Cd4Zn4S7Se (P3m1)

The starting structure is that of ZnS (P6_3mc), with 1/2 of the Zn replaced by Cd and 1/8 of the S replaced by Se in one ordered arrangement.

We optimised the atoms and lattice with plane-wave PBE in our DFT code, keeping the symmetry. We then ran the hybrid HSE06@PBE (GPAW) on the result. For comparison we relaxed it with the machine-learned potential PET-OMat-S.

Computing times, on virtual CPUs of a shared Intel Xeon (Granite Rapids) server
Method | k-points | One run
PBE (our DFT code) | 7×7×1 | 2.2 min on 1 CPU
r2SCAN+D3(BJ) (our DFT code) | 7×7×1 | 90 s on 1 CPU
HSE06@PBE (GPAW) | 4×4×1 | not given
PET-OMat-S | n/a | under 1 s on 1 CPU
One run is the wall time to compute the 16-atom cell from scratch, at fixed geometry with those k-points, plus any analysis of its bands, orbitals and charges, which differs between methods.

The formation energy's elemental references include the S8 molecule.

The crystal is trigonal (P3m1). Its primitive cell in fractional coordinates:
a, b, c = 4.034, 4.034, 26.642 Å; α, β, γ = 90°, 90°, 120°
S 0.6667 0.3333 0.0925
S 0 0 0.2252
S 0.6667 0.3333 0.3406
S 0 0 0.4552
S 0.6667 0.3333 0.5874
S 0 0 0.7198
S 0.6667 0.3333 0.8528
Zn 0.6667 0.3333 0.0043
Zn 0.6667 0.3333 0.2519
Zn 0 0 0.3669
Zn 0 0 0.8792
Se 0 0 0.9725
Cd 0 0 0.1292
Cd 0.6667 0.3333 0.4917
Cd 0 0 0.6241
Cd 0.6667 0.3333 0.7567

At 0 K, PET-OMat-S finds no imaginary vibration in a supercell of 64 atoms.

Property | Method and value
Band gap (eV) | PBE gives 1.15, HSE06@PBE gives 2.09
Formation energy (eV/atom) | PBE gives −0.698, PET-OMat-S gives −0.693
Volume per atom (Å³) | PBE gives 23.47, PET-OMat-S gives 23.57
Bulk modulus (GPa) | PET-OMat-S gives 57
Harmonic-mean electron mass (m_e) | PBE gives 0.136

In PBE the gap is direct; the valence edge is mainly Se p and S p; the conduction edge is mainly Cd s, Zn s and S s. r2SCAN+D3(BJ) in our DFT code disagrees on the formation energy, giving −0.885 eV/atom.